Crystal record: TaZn2 (I4/mmm)

TaZn2 was modelled from TaPd2 (Immm) by replacing Pd by Zn.

r2SCAN: meta-GGA DFT, gave the structure
HSE06: hybrid DFT, relaxed for itself

Computing times, on virtual CPUs of a shared AMD EPYC server
Method | k-points | One run
r2SCAN | 14×14×14 | 47 s on 1 CPU
r2SCAN+SOC | 14×14×14 | 1.8 min on 1 CPU
HSE06 | 11×11×11 | 18 s on 6 CPUs
One run is the wall time to compute the 3-atom cell from scratch, at fixed geometry with those k-points, plus any analysis of its bands, orbitals and charges, which differs between methods.

The cell's proportions changed by 77% as it relaxed. The plasma energy is the unscreened one, from the bands' slopes on the Fermi surface, which was sampled on a fine grid of its own, and not on the k-mesh. It is not the plasmon's energy, which is shifted by transitions between bands. Among metals that have been measured, Drude fits to optical data mostly come within 10% of such values for simple and noble metals. They are up to about 40% lower for transition metals and their compounds, and lower still for strongly correlated ones. The mean over directions is a root mean square, and can be far from the value in any one direction: here the values in the basal plane and along c differ by a factor of up to 1.8. Spin-orbit coupling can matter with Ta: in tests on metals with 5d elements, it lowered the plasma energy by 5% typically and 17% at most. The resistivity is only the part that phonons cause in a perfect, ordered crystal, by the Boltzmann equation with harmonic phonons and no thermal expansion. In tests, half of 74 compounds measured 1.1 to 2 times r2SCAN's value, or 1.2 to 2.1 times PBEsol's, in part from their defects. A quarter measured more, carbides often several times as much, and a few about a third less than was computed. Spin-orbit coupling is left out, and can matter with Ta: in tests with Ta, W, Re, Ir and Pt, leaving it out put the resistivity 4 to 36% low. The mean over directions is the inverse of the mean conductivity, and is near a polycrystal's value. HSE06 tends to make a metal's bands too wide and its moments too large, so a GGA is often nearer to measurement.

Tetragonal, I4/mmm (No. 139), with a = 2.863 Å, c = 11.015 Å
Zn 4e (0, 0, 0.3245)
Ta 2a (0, 0, 0)

Formation energy (eV/atom): r2SCAN gives −0.057, HSE06 gives −0.047
Volume per atom (Å³): r2SCAN gives 15.05, HSE06 gives 15.39
Resistivity from phonons at 300 K (mean over directions), in μΩ cm: r2SCAN gives 9.7
Drude plasma energy (mean over directions), in eV: r2SCAN gives 5.48

It has no band gap in r2SCAN, and the states at the Fermi level are mainly Ta d. It has none in HSE06 either.

At 0 K, r2SCAN finds no imaginary vibration in a supercell of 375 atoms.